Relaxed structures: CoSi

In CoSi, every Si atom was replaced by Ge or Sn. Each began in the structure of CoSi, and the atoms and the lattice relaxed within its symmetry.

CoSi (Pnma), relaxed in MS1 (VASP):
{"group": "Pnma", "cell": {"a": 5.245, "b": 2.875, "c": 5.991}, "sites": [["Co", "4c", 0.003, 0.25, 0.7996], ["Si", "4c", 0.1895, 0.25, 0.4416]]}

CoSi (Pnma), relaxed in HISS (our DFT code):
{"group": "Pnma", "cell": {"a": 5.204, "b": 2.803, "c": 5.98}, "sites": [["Co", "4c", 0.0014, 0.25, 0.7968], ["Si", "4c", 0.1911, 0.25, 0.4435]]}

CoGe (Pnma), relaxed in LDA (VASP):
{"group": "Pnma", "cell": {"a": 5.309, "b": 3.146, "c": 5.984}, "sites": [["Co", "4c", 0.005, 0.25, 0.7986], ["Ge", "4c", 0.198, 0.25, 0.4301]]}

CoGe (Pnma), relaxed in MS1 (VASP):
{"group": "Pnma", "cell": {"a": 5.353, "b": 3.079, "c": 6.114}, "sites": [["Co", "4c", 0.0016, 0.25, 0.798], ["Ge", "4c", 0.197, 0.25, 0.4347]]}

CoGe (Pnma), relaxed in HSE06 (our DFT code):
{"group": "Pnma", "cell": {"a": 5.389, "b": 3.015, "c": 6.18}, "sites": [["Co", "4c", 0.0004, 0.75, 0.204], ["Ge", "4c", 0.1969, 0.25, 0.4389]]}

CoSn (Cmcm), relaxed in r2SCAN (our DFT code) (doubtful):
{"group": "Cmcm", "cell": {"a": 3.851, "b": 6.677, "c": 5.195}, "sites": [["Co", "4b", 0, 0.5, 0], ["Sn", "4c", 0, 0.1668, 0.25]]}

CoSn (Cmcm), relaxed in PBEsol (our DFT code):
{"group": "Cmcm", "cell": {"a": 3.835, "b": 6.654, "c": 5.155}, "sites": [["Co", "4a", 0, 0, 0], ["Sn", "4c", 0, 0.333, 0.25]]}

CoSn (Cmcm), relaxed in LDA (VASP):
{"group": "Cmcm", "cell": {"a": 3.792, "b": 6.576, "c": 5.143}, "sites": [["Co", "4b", 0, 0.5, 0], ["Sn", "4c", 0, 0.1668, 0.25]]}

CoSn (Cmcm), relaxed in MS1 (VASP):
{"group": "Cmcm", "cell": {"a": 3.836, "b": 6.654, "c": 5.167}, "sites": [["Co", "4b", 0, 0.5, 0], ["Sn", "4c", 0, 0.167, 0.25]]}

CoGe (Pnma), held on the lattice of CoSi, spin-polarized, relaxed in r2SCAN (our DFT code):
{"group": "Pnma", "cell": {"a": 5.25, "b": 2.893, "c": 5.979}, "sites": [["Co", "4c", 0.0038, 0.25, 0.8036], ["Ge", "4c", 0.1923, 0.25, 0.4393]]}

CoGe (Pnma), held on the lattice of CoSi, spin-polarized, relaxed in PBEsol (our DFT code):
{"group": "Pnma", "cell": {"a": 5.277, "b": 2.875, "c": 5.946}, "sites": [["Co", "4c", 0.0044, 0.25, 0.8035], ["Ge", "4c", 0.1934, 0.25, 0.4401]]}

CoGe (Pnma), held on the lattice of CoSi, spin-polarized, relaxed in LDA (VASP):
{"group": "Pnma", "cell": {"a": 5.229, "b": 2.876, "c": 5.901}, "sites": [["Co", "4c", 0.0045, 0.25, 0.8027], ["Ge", "4c", 0.195, 0.25, 0.4387]]}

CoGe (Pnma), held on the lattice of CoSi, spin-polarized, relaxed in MS1 (VASP):
{"group": "Pnma", "cell": {"a": 5.245, "b": 2.875, "c": 5.991}, "sites": [["Co", "4c", 0.0034, 0.25, 0.8036], ["Ge", "4c", 0.1929, 0.25, 0.4392]]}

CoGe (Pnma), held on the lattice of CoSi, spin-polarized, relaxed in HSE06 (our DFT code):
{"group": "Pnma", "cell": {"a": 5.232, "b": 2.837, "c": 6.003}, "sites": [["Co", "4c", 0.0042, 0.25, 0.8034], ["Ge", "4c", 0.1931, 0.25, 0.4406]]}
